Relaxed structures: Sc4S

In Sc4S, every Sc atom was replaced by Y or Lu. Each began in the structure of Sc4S, and the atoms and the lattice relaxed within its symmetry.

Sc4S (R-3m), relaxed in r2SCAN+SOC (our DFT code):
{"group": "R-3m", "cell": {"a": 3.434, "c": 33.522}, "sites": [["S", "3a", 0, 0, 0], ["Sc", "6c", 0, 0, 0.2063], ["Sc", "6c", 0, 0, 0.3812]]}

Sc4S (R-3m), relaxed in HSEsol (our DFT code):
{"group": "R-3m", "cell": {"a": 3.4, "c": 33.181}, "sites": [["S", "3a", 0, 0, 0], ["Sc", "6c", 0, 0, 0.2063], ["Sc", "6c", 0, 0, 0.3811]]}

Sc4S (R-3m), relaxed in optB88-vdW (CP2K):
{"group": "R-3m", "cell": {"a": 3.41, "c": 33.212}, "sites": [["S", "3a", 0, 0, 0], ["Sc", "6c", 0, 0, 0.206], ["Sc", "6c", 0, 0, 0.3821]]}

Y4S (R-3m), relaxed in r2SCAN (our DFT code):
{"group": "R-3m", "cell": {"a": 3.723, "c": 36.879}, "sites": [["S", "3a", 0, 0, 0], ["Y", "6c", 0, 0, 0.2065], ["Y", "6c", 0, 0, 0.3795]]}

Y4S (R-3m), relaxed in PBEsol (our DFT code):
{"group": "R-3m", "cell": {"a": 3.643, "c": 36.259}, "sites": [["S", "3a", 0, 0, 0], ["Y", "6c", 0, 0, 0.2059], ["Y", "6c", 0, 0, 0.3796]]}

Y4S (R-3m), relaxed in r2SCAN+SOC (our DFT code):
{"group": "R-3m", "cell": {"a": 3.723, "c": 36.87}, "sites": [["S", "3a", 0, 0, 0], ["Y", "6c", 0, 0, 0.2065], ["Y", "6c", 0, 0, 0.3795]]}

Y4S (R-3m), relaxed in optB88-vdW (CP2K):
{"group": "R-3m", "cell": {"a": 3.672, "c": 36.56}, "sites": [["S", "3a", 0, 0, 0], ["Y", "6c", 0, 0, 0.2061], ["Y", "6c", 0, 0, 0.3807]]}

Lu4S (R-3m), relaxed in PBEsol (our DFT code):
{"group": "R-3m", "cell": {"a": 3.51, "c": 35.024}, "sites": [["Lu", "6c", 0, 0, 0.2058], ["Lu", "6c", 0, 0, 0.3818], ["S", "3a", 0, 0, 0]]}

Lu4S (R-3m), relaxed in MS1 (VASP):
{"group": "R-3m", "cell": {"a": 3.557, "c": 35.325}, "sites": [["Lu", "6c", 0, 0, 0.2058], ["Lu", "6c", 0, 0, 0.3824], ["S", "3a", 0, 0, 0]]}

Lu4S (R-3m), relaxed in r2SCAN+SOC (our DFT code):
{"group": "R-3m", "cell": {"a": 3.57, "c": 35.405}, "sites": [["Lu", "6c", 0, 0, 0.2062], ["Lu", "6c", 0, 0, 0.3817], ["S", "3a", 0, 0, 0]]}

Lu4S (R-3m), relaxed in HSEsol (our DFT code):
{"group": "R-3m", "cell": {"a": 3.569, "c": 35.418}, "sites": [["Lu", "6c", 0, 0, 0.2064], ["Lu", "6c", 0, 0, 0.381], ["S", "3a", 0, 0, 0]]}

Lu4S (R-3m), relaxed in HSE06 (our DFT code):
{"group": "R-3m", "cell": {"a": 3.614, "c": 35.852}, "sites": [["Lu", "6c", 0, 0, 0.2065], ["Lu", "6c", 0, 0, 0.3811], ["S", "3a", 0, 0, 0]]}

Lu4S (R-3m), held on the lattice of Sc4S, relaxed in r2SCAN (our DFT code):
{"group": "R-3m", "cell": {"a": 3.434, "c": 33.526}, "sites": [["Lu", "6c", 0, 0, 0.2049], ["Lu", "6c", 0, 0, 0.3837], ["S", "3a", 0, 0, 0]]}

Lu4S (R-3m), held on the lattice of Sc4S, relaxed in PBEsol (our DFT code):
{"group": "R-3m", "cell": {"a": 3.384, "c": 33.055}, "sites": [["Lu", "6c", 0, 0, 0.2047], ["Lu", "6c", 0, 0, 0.3838], ["S", "3a", 0, 0, 0]]}

Lu4S (R-3m), held on the lattice of Sc4S, relaxed in r2SCAN+SOC (our DFT code):
{"group": "R-3m", "cell": {"a": 3.435, "c": 33.52}, "sites": [["Lu", "6c", 0, 0, 0.205], ["Lu", "6c", 0, 0, 0.3836], ["S", "3a", 0, 0, 0]]}

Lu4S (R-3m), held on the lattice of Sc4S, relaxed in optB88-vdW (CP2K):
{"group": "R-3m", "cell": {"a": 3.41, "c": 33.212}, "sites": [["Lu", "6c", 0, 0, 0.2052], ["Lu", "6c", 0, 0, 0.3837], ["S", "3a", 0, 0, 0]]}
